Trigonal YScCSe from first principles

The starting structure is a calculated one from the Alexandria database (agm005197873).

How was it computed?
Structure relaxed by HSE06 in our DFT code. Relaxed separately: r2SCAN (our DFT code) and the machine-learned potential PET-OMat-S.

Computing times, on virtual CPUs of a shared AMD EPYC server
Method | k-points | One run
HSE06 (our DFT code) | 10×10×10 | 42 s on 6 CPUs
HSE06 (VASP) | 4×4×4 | not given
r2SCAN (our DFT code) | 10×10×10 | 42 s on 1 CPU
r2SCAN+rVV10 (our DFT code) | 10×10×10 | 25 s on 1 CPU
HISS (our DFT code) | 4×4×4 | 31 s on 1 CPU
G0W0@r2SCAN (VASP) | 6×6×6 | not given
PET-OMat-S | n/a | under 1 s on 1 CPU
One run is the wall time to compute the 4-atom cell from scratch, at fixed geometry with those k-points, plus any analysis of its bands, orbitals and charges, which differs between methods. Semilocal runs correct the energies, forces and stresses of HSE06 (VASP) and HISS (our DFT code) for a coarse k-mesh, and a single run's time leaves them out.

The formation energy's elemental references include diamond-cubic C.

Where are the atoms?
Trigonal, R3m (No. 160, hexagonal axes), with a = 3.598 Å, c = 19.386 Å
C 3a (0, 0, 0.5965)
Sc 3a (0, 0, 0.2016)
Se 3a (0, 0, 0.7738)
Y 3a (0, 0, 0.9999)

Y has 3 C at 2.48 and 3 Se at 2.94 Å; Sc has 3 C at 2.40 and 3 Se at 2.77 Å.

What does the calculation predict?
Band gap (eV): HSE06 gives 0.73, r2SCAN gives 0.42
Formation energy (eV/atom): HSE06 gives −1.300, r2SCAN gives −1.358, PET-OMat-S gives −1.134
Volume per atom (Å³): HSE06 gives 18.12, r2SCAN gives 18.25, PET-OMat-S gives 18.36
Bulk modulus (GPa): PET-OMat-S gives 100
Harmonic-mean electron mass (m_e): r2SCAN gives 0.316
Harmonic-mean hole mass (m_e): r2SCAN gives 0.46

In HSE06 the gap is indirect; the valence edge is mainly Se p and C p; the conduction edge is mainly Sc d and Y d. Local-orbital LDA in the program SIESTA disagrees on the band gap, giving 0.00 eV. LDA in the program VASP disagrees on the band gap, giving 0.00 eV.

What is known of its stability?
At 0 K, PBEsol in our DFT code finds no imaginary vibration at the zone centre.